Relaxed structures: Ga2O3

The amount of Ni in Ga2O3 was varied, by putting it in place of one Ga atom (6-fold site) in cells of 30, 20 and 10 atoms. In each cell the atoms and the lattice relaxed.

Ga2O3 (C2/m), relaxed in r2SCAN+rVV10:
{"group": "C2/m", "cell": {"a": 12.204, "b": 3.032, "c": 5.796, "beta": 103.81}, "sites": [["Ga", "4i", 0.0909, 0, 0.2951], ["Ga", "4i", 0.1589, 0.5, 0.8143], ["O", "4i", 0.0037, 0.5, 0.2445], ["O", "4i", 0.1655, 0, 0.6092], ["O", "4i", 0.173, 0, 0.0625]]}

Ga2O3 (C2/m), relaxed in HISS:
{"group": "C2/m", "cell": {"a": 12.2, "b": 3.023, "c": 5.772, "beta": 103.85}, "sites": [["Ga", "4i", 0.0899, 0, 0.2935], ["Ga", "4i", 0.1587, 0.5, 0.8141], ["O", "4i", 0.0036, 0.5, 0.2426], ["O", "4i", 0.1623, 0, 0.6085], ["O", "4i", 0.1737, 0, 0.0649]]}

Ni substituting for Ga (6-fold site) in Ga2O3 (C2/m), 8.33% Ni, spin-polarized, relaxed in r2SCAN:
30
Lattice="-1.3846 -2.9895 5.6236 -4.6741 -1.5723 -5.6553 6.0687 -4.5751 -0.0571" pbc="T T T"
Ga -0.784 -4.602 -4.662
Ga 2.14 -6.126 -4.017
O -1.134 -3.046 -3.51
O 2.58 -6.114 -2.245
O -3.519 -4.583 -2.242
Ga -0.68 -6.123 -1.735
Ga -0.685 -3.053 -1.719
O 0.314 -7.645 -1.442
O 0.284 -4.588 -1.438
O 0.288 -1.535 -1.372
Ga 2.183 -4.587 -1.086
Ga -3.866 -3.059 -1.064
O -2.008 -6.159 -0.444
O 4.054 -4.583 -0.402
O -1.997 -3.072 -0.36
O 2 -6.08 0.292
O 1.991 -3.057 0.327
O -3.974 -4.567 0.352
Ni -2.178 -4.547 0.942
Ga 3.881 -6.068 1.009
O -0.265 -7.616 1.308
O -0.343 -4.545 1.349
O -0.274 -1.475 1.378
Ga 0.672 -6.071 1.6
Ga 0.665 -3.024 1.639
O 3.521 -4.535 2.154
O -2.568 -2.979 2.193
O 1.13 -6.059 3.373
Ga -2.091 -3.007 3.945
Ga 0.812 -4.549 4.542

Ni substituting for Ga (6-fold site) in Ga2O3 (C2/m), 8.33% Ni, spin-polarized, relaxed in PBEsol:
30
Lattice="-1.3805 -2.9944 5.6246 -4.6824 -1.5756 -5.6622 6.0747 -4.5857 -0.0529" pbc="T T T"
Ga -0.787 -4.612 -4.663
Ga 2.148 -6.14 -4.012
O -1.148 -3.044 -3.522
O 2.602 -6.127 -2.238
O -3.509 -4.591 -2.246
Ga -0.681 -6.135 -1.74
Ga -0.689 -3.059 -1.727
O 0.313 -7.662 -1.448
O 0.284 -4.596 -1.446
O 0.285 -1.538 -1.371
Ga 2.185 -4.595 -1.084
Ga -3.87 -3.065 -1.066
O -2.006 -6.165 -0.438
O 4.059 -4.592 -0.395
O -1.997 -3.084 -0.35
O 2 -6.094 0.288
O -3.969 -4.578 0.343
O 1.992 -3.065 0.324
Ni -2.176 -4.556 0.934
Ga 3.886 -6.082 1.011
O -0.26 -7.635 1.311
O -0.349 -4.555 1.352
O -0.273 -1.475 1.383
Ga 0.671 -6.082 1.604
Ga 0.663 -3.031 1.642
O 3.51 -4.546 2.156
O -2.587 -2.993 2.182
O 1.152 -6.069 3.377
Ga -2.091 -3.014 3.937
Ga 0.818 -4.555 4.546

Ni substituting for Ga (6-fold site) in Ga2O3 (C2/m), 8.33% Ni, spin-polarized, relaxed in r2SCAN+rVV10:
30
Lattice="-1.3804 -2.989 5.616 -4.6507 -1.5621 -5.6401 6.0413 -4.5646 -0.0541" pbc="T T T"
Ga -0.78 -4.588 -4.644
Ga 2.138 -6.108 -3.999
O -1.142 -3.038 -3.498
O 2.586 -6.096 -2.232
O -3.485 -4.569 -2.231
Ga -0.681 -6.105 -1.726
Ga -0.687 -3.043 -1.715
O 0.314 -7.625 -1.436
O 0.284 -4.574 -1.433
O 0.289 -1.527 -1.372
Ga 2.175 -4.573 -1.08
Ga -3.846 -3.048 -1.058
O -1.994 -6.139 -0.426
O 4.039 -4.569 -0.392
O -1.983 -3.06 -0.35
O 1.987 -6.068 0.291
O 1.978 -3.051 0.323
O -3.958 -4.556 0.352
Ni -2.171 -4.539 0.945
Ga 3.862 -6.058 1.011
O -0.264 -7.603 1.319
O -0.345 -4.539 1.36
O -0.274 -1.474 1.382
Ga 0.673 -6.06 1.606
Ga 0.666 -3.02 1.642
O 3.488 -4.53 2.153
O -2.574 -2.979 2.188
O 1.14 -6.049 3.374
Ga -2.09 -3.005 3.937
Ga 0.809 -4.541 4.537

Ni substituting for Ga (6-fold site) in Ga2O3 (C2/m), 8.33% Ni, spin-polarized, relaxed in HISS:
30
Lattice="-1.3794 -2.9577 5.5769 -4.6565 -1.5783 -5.6204 6.0462 -4.5497 -0.069" pbc="T T T"
Ga -0.783 -4.58 -4.641
Ga 2.123 -6.099 -4.015
O -1.093 -3.019 -3.495
O 2.548 -6.09 -2.251
O -3.534 -4.566 -2.245
Ga -0.67 -6.094 -1.73
Ga -0.677 -3.042 -1.707
O 0.315 -7.607 -1.443
O 0.285 -4.568 -1.435
O 0.287 -1.536 -1.359
Ga 2.178 -4.57 -1.097
Ga -3.852 -3.052 -1.067
O -2.005 -6.129 -0.47
O 4.033 -4.563 -0.419
O -1.993 -3.081 -0.37
O 1.999 -6.044 0.284
O 1.988 -3.035 0.327
O -3.951 -4.536 0.353
Ni -2.168 -4.515 0.925
Ga 3.862 -6.022 0.998
O -0.266 -7.565 1.27
O -0.347 -4.513 1.314
O -0.277 -1.459 1.356
Ga 0.662 -6.029 1.563
Ga 0.653 -3.001 1.61
O 3.531 -4.497 2.134
O -2.527 -2.952 2.179
O 1.102 -6.018 3.327
Ga -2.075 -2.981 3.923
Ga 0.809 -4.519 4.493

Ni substituting for Ga (6-fold site) in Ga2O3 (C2/m), 12.5% Ni, spin-polarized, relaxed in r2SCAN:
20
Lattice="0.0124 -6.0895 -0.0989 6.0492 1.5103 0.0105 -1.3931 3.1389 5.7016" pbc="T T T"
O 1.995 -3.039 0.299
O 2.052 -0.012 0.384
Ga 3.878 -3.015 0.999
Ni 3.871 0.024 0.976
O -0.269 -4.539 1.321
O -0.323 -1.476 1.369
Ga 0.682 -3.003 1.62
Ga 0.7 0.028 1.683
O 3.533 -1.443 2.137
O 3.473 1.6 2.231
O 1.155 -2.97 3.396
O 1.161 0.039 3.452
Ga 3.973 -1.47 3.93
Ga 3.974 1.572 3.975
O 4.95 0.039 4.281
O 4.955 3.102 4.304
Ga 0.79 -1.466 4.589
Ga 0.811 1.571 4.612
O 2.664 -1.487 5.289
O 2.659 1.542 5.286

Ni substituting for Ga (6-fold site) in Ga2O3 (C2/m), 12.5% Ni, spin-polarized, relaxed in PBEsol:
20
Lattice="0.0132 -6.0993 -0.0918 6.0499 1.5119 0.0129 -1.3898 3.1376 5.6988" pbc="T T T"
O 1.993 -3.045 0.299
O 2.06 -0.017 0.382
Ga 3.88 -3.025 1.004
Ni 3.873 0.02 0.976
O -0.267 -4.552 1.332
O -0.329 -1.479 1.375
Ga 0.679 -3.008 1.628
Ga 0.707 0.023 1.689
O 3.52 -1.445 2.132
O 3.455 1.587 2.223
O 1.177 -2.976 3.403
O 1.185 0.036 3.46
Ga 3.97 -1.477 3.927
Ga 3.977 1.568 3.97
O 4.951 0.033 4.286
O 4.957 3.103 4.298
Ga 0.793 -1.471 4.596
Ga 0.814 1.574 4.615
O 2.669 -1.496 5.306
O 2.667 1.548 5.297

Ni substituting for Ga (6-fold site) in Ga2O3 (C2/m), 12.5% Ni, spin-polarized, relaxed in r2SCAN+rVV10:
20
Lattice="0.0133 -6.075 -0.0931 6.02 1.5058 0.006 -1.3899 3.1265 5.6885" pbc="T T T"
O 1.982 -3.034 0.293
O 2.04 -0.015 0.375
Ga 3.858 -3.013 0.996
Ni 3.85 0.02 0.973
O -0.268 -4.532 1.328
O -0.324 -1.476 1.375
Ga 0.683 -2.999 1.622
Ga 0.703 0.025 1.682
O 3.498 -1.443 2.13
O 3.437 1.592 2.221
O 1.166 -2.963 3.393
O 1.171 0.037 3.446
Ga 3.945 -1.47 3.917
Ga 3.948 1.565 3.96
O 4.924 0.035 4.265
O 4.929 3.093 4.286
Ga 0.785 -1.463 4.582
Ga 0.807 1.567 4.601
O 2.652 -1.486 5.286
O 2.648 1.536 5.28

Ni substituting for Ga (6-fold site) in Ga2O3 (C2/m), 12.5% Ni, spin-polarized, relaxed in HISS:
20
Lattice="0.011 -6.062 -0.1141 6.0156 1.5048 0.0109 -1.3879 3.1391 5.6735" pbc="T T T"
O 1.987 -3.017 0.3
O 2.055 -0.004 0.401
Ga 3.848 -2.984 0.995
Ni 3.848 0.034 0.97
O -0.272 -4.51 1.291
O -0.332 -1.46 1.343
Ga 0.665 -2.981 1.591
Ga 0.685 0.035 1.66
O 3.545 -1.413 2.123
O 3.485 1.605 2.225
O 1.117 -2.952 3.359
O 1.126 0.041 3.42
Ga 3.955 -1.454 3.908
Ga 3.957 1.572 3.961
O 4.922 0.046 4.261
O 4.926 3.096 4.289
Ga 0.786 -1.457 4.55
Ga 0.807 1.564 4.573
O 2.641 -1.486 5.24
O 2.635 1.543 5.242

Ni substituting for Ga (6-fold site) in Ga2O3 (C2/m), 25% Ni, spin-polarized, relaxed in r2SCAN:
10
Lattice="0 3.054 0 -1.3857 0 5.6628 5.9571 -1.527 -0.0358" pbc="T T T"
O 2.001 0 0.381
Ni 3.802 0 0.969
O -0.319 1.527 1.41
Ga 0.663 0 1.693
O 3.438 1.527 2.143
O 1.137 0 3.461
Ga 3.885 1.527 3.919
O 4.859 0 4.26
Ga 0.782 1.527 4.61
O 2.609 1.527 5.288

Ni substituting for Ga (6-fold site) in Ga2O3 (C2/m), 25% Ni, spin-polarized, relaxed in PBEsol:
10
Lattice="0 3.0502 0 -1.377 0 5.6416 5.9804 -1.5251 -0.0209" pbc="T T T"
O 2.008 0 0.378
Ni 3.82 0 0.974
O -0.321 1.525 1.411
Ga 0.666 0 1.695
O 3.444 1.525 2.121
O 1.184 0 3.459
Ga 3.905 1.525 3.907
O 4.885 0 4.248
Ga 0.79 1.525 4.608
O 2.635 1.525 5.302

Ni substituting for Ga (6-fold site) in Ga2O3 (C2/m), 25% Ni, spin-polarized, relaxed in r2SCAN+rVV10:
10
Lattice="0 3.0468 0 -1.3826 0 5.6542 5.9264 -1.5234 -0.0401" pbc="T T T"
O 1.987 0 0.372
Ni 3.78 0 0.964
O -0.319 1.523 1.418
Ga 0.666 0 1.693
O 3.398 1.523 2.134
O 1.148 0 3.456
Ga 3.855 1.523 3.904
O 4.83 0 4.245
Ga 0.776 1.523 4.601
O 2.598 1.523 5.285

Ni substituting for Ga (6-fold site) in Ga2O3 (C2/m), 25% Ni, spin-polarized, relaxed in HISS:
10
Lattice="0 3.0455 0 -1.3864 0 5.6431 5.8797 -1.5227 -0.0554" pbc="T T T"
O 1.995 0 0.395
Ni 3.748 0 0.956
O -0.333 1.523 1.4
Ga 0.645 0 1.673
O 3.404 1.523 2.132
O 1.081 0 3.434
Ga 3.824 1.523 3.89
O 4.781 0 4.244
Ga 0.764 1.523 4.57
O 2.557 1.523 5.245
